Orthorhombic La2Pt2Hg from first principles

This crystal was built from La2Ni2Zn (Immm) by replacing Ni by Pt, then replacing Zn by Hg.

Method
The geometry is from PBEsol (our DFT code, 420 eV cutoff) under symmetry constraints. Values from the hybrid HSE06 (our DFT code), the machine-learned potential SevenNet-0 and r2SCAN (our DFT code) follow a separate relaxation.

Computing times, on virtual CPUs of a shared AMD EPYC server
Method | k-points | One run
PBEsol (our DFT code) | 10×10×10 | 54 s on 1 CPU
MS-B86bl (VASP) | 10×10×10 | not given
r2SCAN (our DFT code) | 10×10×10 | 47 s on 1 CPU
HSE06 (our DFT code) | 8×8×8 | 53 s on 8 CPUs
SevenNet-0 | n/a | under 1 s on 1 CPU
One run is the wall time to compute the 5-atom cell from scratch, at fixed geometry with those k-points, plus any analysis of its bands, orbitals and charges, which differs between methods.

HSE06 tends to make a metal's bands too wide and its moments too large, so a GGA is often nearer to measurement. The density of states is a broadened average over interpolated bands, and can be 20% or more from the value at the Fermi level itself.

Structure
The crystal is orthorhombic, Immm (No. 71), with a = 4.720 Å, b = 5.935 Å, c = 8.288 Å. Its sites are Pt 4g (0, 0.271, 0); Hg 2b (1/2, 0, 0); La 4i (0, 0, 0.301).

Stability
At 0 K, PBEsol finds no imaginary vibration at the zone centre.

Properties
Property | PBEsol | HSE06 | SevenNet-0 | r2SCAN
Formation energy (eV/atom) | −0.912 | −1.056 | −0.974 | −1.022
Volume per atom (Å³) | 23.22 | 24.05 | 24.72 | 24.53
Bulk modulus (GPa) | 96 | 90 | 82 | 85
Density of states at E_F (states/eV per atom) | 0.58 | 0.40 | n/a | 0.55
Shear modulus (GPa) | 27 | 30 | 11 | 23
Debye temperature from elasticity (K) | 173 | 182 | 113 | 161
Highest phonon at Γ (cm⁻¹) | 145 | 144 | 131 | 140

It has no band gap in PBEsol. It has none in HSE06 either. LDA in the program GPAW has no result, as it didn't converge within the allowed steps.